Relaxed structures: Rh7Co2

Films of Rh7Co2 were cut with (0001) or (10-10) faces. Each has the bulk's composition, and bare surfaces. Indices refer to the conventional cell of the ordered crystal (P-31m). On the cubic axes of the simpler crystal in which Co and Rh aren't told apart, (0001) is of the type {111} and (10-10) is of the type {110}. The in-plane lattice was held at the bulk's, and all atoms relaxed.

Rh7Co2 (P-31m), spin-polarized, not the ground state, relaxed in r2SCAN+rVV10:
{"group": "P-31m", "cell": {"a": 4.592, "c": 6.493}, "sites": [["Co", "2c", "1/3", "2/3", 0], ["Rh", "1a", 0, 0, 0], ["Rh", "6k", 0, 0.3354, 0.3265]]}

The (0001) surface of Rh7Co2 (P-31m), 12.8 Å film, spin-polarized, not the ground state, relaxed in r2SCAN:
18
Lattice="4.6087 0 0 -2.3043 3.9912 0 0 0 23.6214" pbc="T T F"
Rh 3.053 0 6.467
Rh 0.778 1.347 6.467
Rh -1.527 2.644 6.467
Co 2.304 1.33 8.536
Co 0 2.661 8.536
Rh 0 0 8.552
Rh 1.539 0 10.683
Rh -0.769 1.332 10.683
Rh 1.535 2.659 10.683
Rh 3.07 0 12.938
Rh 0.769 1.332 12.938
Rh -1.535 2.659 12.938
Rh 0 0 15.069
Co 2.304 1.33 15.085
Co 0 2.661 15.085
Rh 1.555 0 17.155
Rh -0.778 1.347 17.155
Rh 1.527 2.644 17.155

The (0001) surface of Rh7Co2 (P-31m), 12.8 Å film, spin-polarized, not the ground state, relaxed in PBEsol:
18
Lattice="4.5751 0 0 -2.2876 3.9622 0 0 0 23.6214" pbc="T T F"
Rh 3.019 0 6.535
Rh 0.778 1.348 6.535
Rh -1.509 2.614 6.535
Rh 0 0 8.581
Co 2.288 1.321 8.595
Co 0 2.641 8.595
Rh 1.529 0 10.698
Rh -0.764 1.324 10.698
Rh 1.523 2.638 10.698
Rh 3.047 0 12.923
Rh 0.764 1.324 12.923
Rh -1.523 2.638 12.923
Rh 0 0 15.04
Co 2.288 1.321 15.026
Co 0 2.641 15.026
Rh 1.556 0 17.087
Rh -0.778 1.348 17.087
Rh 1.509 2.614 17.087

The (0001) surface of Rh7Co2 (P-31m), 12.8 Å film, spin-polarized, not the ground state, relaxed in r2SCAN+rVV10:
18
Lattice="4.5924 0 0 -2.2962 3.9771 0 0 0 23.6214" pbc="T T F"
Rh 3.043 0 6.481
Rh 0.775 1.342 6.481
Rh -1.521 2.635 6.481
Co 2.296 1.326 8.548
Co 0 2.651 8.548
Rh 0 0 8.562
Rh 1.533 0 10.688
Rh -0.767 1.328 10.688
Rh 1.53 2.649 10.688
Rh 3.059 0 12.933
Rh 0.767 1.328 12.933
Rh -1.53 2.649 12.933
Rh 0 0 15.059
Co 2.296 1.326 15.073
Co 0 2.651 15.073
Rh 1.55 0 17.14
Rh -0.775 1.342 17.14
Rh 1.521 2.635 17.14

The (10-10) surface of Rh7Co2 (P-31m), 7.9 Å film, spin-polarized, not the ground state, relaxed in r2SCAN:
18
Lattice="4.6087 0 0 0 6.517 0 0 0 19.6262" pbc="T T F"
Rh 1.502 2.155 6.591
Rh 3.106 4.362 6.591
Co 0 0 6.781
Rh 2.304 0 7.797
Rh 3.83 2.134 7.795
Rh 0.779 4.383 7.795
Rh 1.51 2.126 9.14
Rh 3.099 4.391 9.14
Co 0 0 9.184
Co 2.304 0 10.442
Rh 3.814 2.126 10.486
Rh 0.794 4.391 10.486
Rh 0 0 11.829
Rh 1.525 2.134 11.831
Rh 3.083 4.383 11.831
Co 2.304 0 12.846
Rh 3.807 2.155 13.036
Rh 0.802 4.362 13.036

The (10-10) surface of Rh7Co2 (P-31m), 7.9 Å film, spin-polarized, not the ground state, relaxed in PBEsol:
18
Lattice="4.5751 0 0 0 6.4233 0 0 0 19.6262" pbc="T T F"
Rh 1.501 2.136 6.597
Rh 3.074 4.288 6.597
Co 0 0 6.797
Rh 2.288 0 7.803
Rh 3.812 2.101 7.821
Rh 0.763 4.323 7.821
Rh 1.513 2.097 9.146
Rh 3.062 4.326 9.146
Co 0 0 9.183
Co 2.288 0 10.443
Rh 3.8 2.097 10.48
Rh 0.775 4.326 10.48
Rh 0 0 11.823
Rh 1.524 2.101 11.805
Rh 3.051 4.323 11.805
Co 2.288 0 12.829
Rh 3.789 2.136 13.03
Rh 0.787 4.288 13.03

The (10-10) surface of Rh7Co2 (P-31m), 7.9 Å film, spin-polarized, not the ground state, relaxed in r2SCAN+rVV10:
18
Lattice="4.5924 0 0 0 6.4936 0 0 0 19.6262" pbc="T T F"
Rh 1.497 2.148 6.593
Rh 3.095 4.346 6.593
Co 0 0 6.78
Rh 2.296 0 7.803
Rh 3.817 2.126 7.803
Rh 0.775 4.367 7.803
Rh 1.506 2.12 9.142
Rh 3.087 4.374 9.142
Co 0 0 9.187
Co 2.296 0 10.44
Rh 3.802 2.12 10.484
Rh 0.791 4.374 10.484
Rh 0 0 11.823
Rh 1.521 2.126 11.823
Rh 3.072 4.367 11.823
Co 2.296 0 12.846
Rh 3.793 2.148 13.033
Rh 0.799 4.346 13.033
